Relaxed structures: Co5Ge2Si3

Biaxial strain was applied to Co5Ge2Si3 in the (001) plane. Positive strain is tensile. The atoms and the rest of the lattice relaxed, so that the only stress is the imposed one.

Co5Ge2Si3 (P4/mmm), +0.75% biaxial strain in the (001) plane, spin-polarized, relaxed in PBEsol:
{"group": "P4/mmm", "cell": {"a": 2.77, "c": 14.467}, "sites": [["Co", "1b", 0, 0, 0.5], ["Co", "2g", 0, 0, 0.0933], ["Co", "2g", 0, 0, 0.2795], ["Ge", "2h", 0.5, 0.5, 0.3934], ["Si", "1c", 0.5, 0.5, 0], ["Si", "2h", 0.5, 0.5, 0.1901]]}

Co5Ge2Si3 (P4/mmm), +1.5% biaxial strain in the (001) plane, spin-polarized, relaxed in PBEsol:
{"group": "P4/mmm", "cell": {"a": 2.791, "c": 14.307}, "sites": [["Co", "1b", 0, 0, 0.5], ["Co", "2g", 0, 0, 0.0931], ["Co", "2g", 0, 0, 0.2798], ["Ge", "2h", 0.5, 0.5, 0.3933], ["Si", "1c", 0.5, 0.5, 0], ["Si", "2h", 0.5, 0.5, 0.1899]]}

Co5Ge2Si3 (P4/mmm), +2.25% biaxial strain in the (001) plane, spin-polarized, relaxed in PBEsol:
{"group": "P4/mmm", "cell": {"a": 2.811, "c": 14.105}, "sites": [["Co", "1b", 0, 0, 0.5], ["Co", "2g", 0, 0, 0.0924], ["Co", "2g", 0, 0, 0.2794], ["Ge", "2h", 0.5, 0.5, 0.3929], ["Si", "1c", 0.5, 0.5, 0], ["Si", "2h", 0.5, 0.5, 0.1891]]}

Co5Ge2Si3 (P4/mmm), +2.25% biaxial strain in the (001) plane, other dimensions held, spin-polarized, relaxed in PBEsol:
{"group": "P4/mmm", "cell": {"a": 2.811, "c": 14.613}, "sites": [["Co", "1b", 0, 0, 0.5], ["Co", "2g", 0, 0, 0.0928], ["Co", "2g", 0, 0, 0.2778], ["Ge", "2h", 0.5, 0.5, 0.3934], ["Si", "1c", 0.5, 0.5, 0], ["Si", "2h", 0.5, 0.5, 0.1899]]}
